Relaxed structures: TiSnSe4

Biaxial strain was applied to TiSnSe4 in the (100) plane. Positive strain is tensile. Indices refer to the conventional cell of the ordered crystal (C2/m). On the hexagonal axes of the simpler crystal in which Ti and Sn aren't told apart, (100) is of the type {0001}. The atoms and the rest of the lattice relaxed, so that the only stress is the imposed one.

TiSnSe4 (C2/m), relaxed in rVV10 (our DFT code):
{"group": "C2/m", "cell": {"a": 13.618, "b": 3.734, "c": 6.776, "beta": 119.54}, "sites": [["Se", "4i", 0.1284, 0.5, 0.2779], ["Se", "4i", 0.1324, 0, 0.8228], ["Sn", "2d", 0, 0.5, 0.5], ["Ti", "2a", 0, 0, 0]]}

TiSnSe4 (C2/m), relaxed in HSE06+D3(BJ) (our DFT code):
{"group": "C2/m", "cell": {"a": 13.225, "b": 3.641, "c": 6.427, "beta": 118.06}, "sites": [["Se", "4i", 0.1292, 0.5, 0.9743], ["Se", "4i", 0.1318, 0, 0.4488], ["Sn", "2d", 0, 0.5, 0.5], ["Ti", "2a", 0, 0, 0]]}

TiSnSe4 (C2/m), relaxed in LDA (CP2K):
{"group": "C2/m", "cell": {"a": 13.191, "b": 3.609, "c": 6.557, "beta": 119.72}, "sites": [["Se", "4i", 0.1307, 0.5, 0.2825], ["Se", "4i", 0.1341, 0, 0.8241], ["Sn", "2d", 0, 0.5, 0.5], ["Ti", "2a", 0, 0, 0]]}

TiSnSe4 (C2/m), -1.2% biaxial strain in the (100) plane, relaxed in rVV10 (our DFT code):
{"group": "C2/m", "cell": {"a": 13.777, "b": 3.689, "c": 6.695, "beta": 118.84}, "sites": [["Se", "4i", 0.1279, 0.5, 0.2787], ["Se", "4i", 0.1317, 0, 0.8224], ["Sn", "2d", 0, 0.5, 0.5], ["Ti", "2a", 0, 0, 0]]}

TiSnSe4 (C2/m), -1.2% biaxial strain in the (100) plane, relaxed in r2SCAN+D3(BJ) (our DFT code):
{"group": "C2/m", "cell": {"a": 13.889, "b": 3.629, "c": 6.471, "beta": 117.22}, "sites": [["Se", "4i", 0.1239, 0.5, 0.9682], ["Se", "4i", 0.1266, 0, 0.4418], ["Sn", "2d", 0, 0.5, 0.5], ["Ti", "2a", 0, 0, 0]]}

TiSnSe4 (C2/m), -1.2% biaxial strain in the (100) plane, relaxed in HSE06+D3(BJ) (our DFT code):
{"group": "C2/m", "cell": {"a": 13.33, "b": 3.597, "c": 6.35, "beta": 117.48}, "sites": [["Se", "4i", 0.1292, 0.5, 0.9738], ["Se", "4i", 0.1317, 0, 0.4482], ["Sn", "2d", 0, 0.5, 0.5], ["Ti", "2a", 0, 0, 0]]}

TiSnSe4 (C2/m), -1.2% biaxial strain in the (100) plane, relaxed in LDA (CP2K):
{"group": "C2/m", "cell": {"a": 13.354, "b": 3.565, "c": 6.479, "beta": 119.0}, "sites": [["Se", "4i", 0.1301, 0.5, 0.9769], ["Se", "4i", 0.1333, 0, 0.443], ["Sn", "2d", 0, 0.5, 0.5], ["Ti", "2a", 0, 0, 0]]}

TiSnSe4 (C2/m), +1.2% biaxial strain in the (100) plane, relaxed in rVV10 (our DFT code):
{"group": "C2/m", "cell": {"a": 13.502, "b": 3.779, "c": 6.858, "beta": 120.28}, "sites": [["Se", "4i", 0.1286, 0.5, 0.277], ["Se", "4i", 0.1327, 0, 0.8231], ["Sn", "2d", 0, 0.5, 0.5], ["Ti", "2a", 0, 0, 0]]}

TiSnSe4 (C2/m), +1.2% biaxial strain in the (100) plane, relaxed in r2SCAN+D3(BJ) (our DFT code):
{"group": "C2/m", "cell": {"a": 13.557, "b": 3.717, "c": 6.628, "beta": 118.57}, "sites": [["Se", "4i", 0.1247, 0.5, 0.9703], ["Se", "4i", 0.1277, 0, 0.4438], ["Sn", "2d", 0, 0.5, 0.5], ["Ti", "2a", 0, 0, 0]]}

TiSnSe4 (C2/m), +1.2% biaxial strain in the (100) plane, relaxed in HSE06+D3(BJ) (our DFT code):
{"group": "C2/m", "cell": {"a": 13.153, "b": 3.685, "c": 6.505, "beta": 118.64}, "sites": [["Se", "4i", 0.1289, 0.5, 0.9745], ["Se", "4i", 0.1315, 0, 0.4483], ["Sn", "2d", 0, 0.5, 0.5], ["Ti", "2a", 0, 0, 0]]}

TiSnSe4 (C2/m), +1.2% biaxial strain in the (100) plane, relaxed in LDA (CP2K):
{"group": "C2/m", "cell": {"a": 13.074, "b": 3.652, "c": 6.636, "beta": 120.37}, "sites": [["Se", "4i", 0.1309, 0.5, 0.2816], ["Se", "4i", 0.1344, 0, 0.8243], ["Sn", "2d", 0, 0.5, 0.5], ["Ti", "2a", 0, 0, 0]]}

TiSnSe4 (C2/m), +2.4% biaxial strain in the (100) plane, relaxed in rVV10 (our DFT code):
{"group": "C2/m", "cell": {"a": 13.423, "b": 3.823, "c": 6.939, "beta": 121.07}, "sites": [["Se", "4i", 0.1285, 0.5, 0.2762], ["Se", "4i", 0.1328, 0, 0.8239], ["Sn", "2d", 0, 0.5, 0.5], ["Ti", "2a", 0, 0, 0]]}

TiSnSe4 (C2/m), +2.4% biaxial strain in the (100) plane, relaxed in r2SCAN+D3(BJ) (our DFT code):
{"group": "C2/m", "cell": {"a": 13.465, "b": 3.761, "c": 6.707, "beta": 119.1}, "sites": [["Se", "4i", 0.1245, 0.5, 0.9703], ["Se", "4i", 0.1276, 0, 0.4434], ["Sn", "2d", 0, 0.5, 0.5], ["Ti", "2a", 0, 0, 0]]}

TiSnSe4 (C2/m), +2.4% biaxial strain in the (100) plane, relaxed in HSE06+D3(BJ) (our DFT code):
{"group": "C2/m", "cell": {"a": 13.065, "b": 3.728, "c": 6.582, "beta": 119.25}, "sites": [["Se", "4i", 0.1288, 0.5, 0.9748], ["Se", "4i", 0.1315, 0, 0.4479], ["Sn", "2d", 0, 0.5, 0.5], ["Ti", "2a", 0, 0, 0]]}

TiSnSe4 (C2/m), +2.4% biaxial strain in the (100) plane, relaxed in LDA (CP2K):
{"group": "C2/m", "cell": {"a": 12.992, "b": 3.695, "c": 6.714, "beta": 121.11}, "sites": [["Se", "4i", 0.1309, 0.5, 0.2808], ["Se", "4i", 0.1346, 0, 0.8249], ["Sn", "2d", 0, 0.5, 0.5], ["Ti", "2a", 0, 0, 0]]}

TiSnSe4 (C2/m), +2.4% biaxial strain in the (100) plane, other dimensions held, relaxed in rVV10 (our DFT code):
{"group": "C2/m", "cell": {"a": 13.698, "b": 3.823, "c": 6.939, "beta": 120.13}, "sites": [["Se", "4i", 0.1255, 0.5, 0.2727], ["Se", "4i", 0.1298, 0, 0.8199], ["Sn", "2d", 0, 0.5, 0.5], ["Ti", "2a", 0, 0, 0]]}

TiSnSe4 (C2/m), +2.4% biaxial strain in the (100) plane, other dimensions held, relaxed in r2SCAN+D3(BJ) (our DFT code):
{"group": "C2/m", "cell": {"a": 13.771, "b": 3.761, "c": 6.707, "beta": 118.45}, "sites": [["Se", "4i", 0.1214, 0.5, 0.9677], ["Se", "4i", 0.1246, 0, 0.4411], ["Sn", "2d", 0, 0.5, 0.5], ["Ti", "2a", 0, 0, 0]]}

TiSnSe4 (C2/m), +2.4% biaxial strain in the (100) plane, other dimensions held, relaxed in HSE06+D3(BJ) (our DFT code):
{"group": "C2/m", "cell": {"a": 13.297, "b": 3.728, "c": 6.582, "beta": 118.66}, "sites": [["Se", "4i", 0.1264, 0.5, 0.9723], ["Se", "4i", 0.1291, 0, 0.4463], ["Sn", "2d", 0, 0.5, 0.5], ["Ti", "2a", 0, 0, 0]]}

TiSnSe4 (C2/m), +2.4% biaxial strain in the (100) plane, other dimensions held, relaxed in LDA (CP2K):
{"group": "C2/m", "cell": {"a": 13.276, "b": 3.695, "c": 6.715, "beta": 120.3}, "sites": [["Se", "4i", 0.1276, 0.5, 0.2779], ["Se", "4i", 0.1313, 0, 0.8212], ["Sn", "2d", 0, 0.5, 0.5], ["Ti", "2a", 0, 0, 0]]}
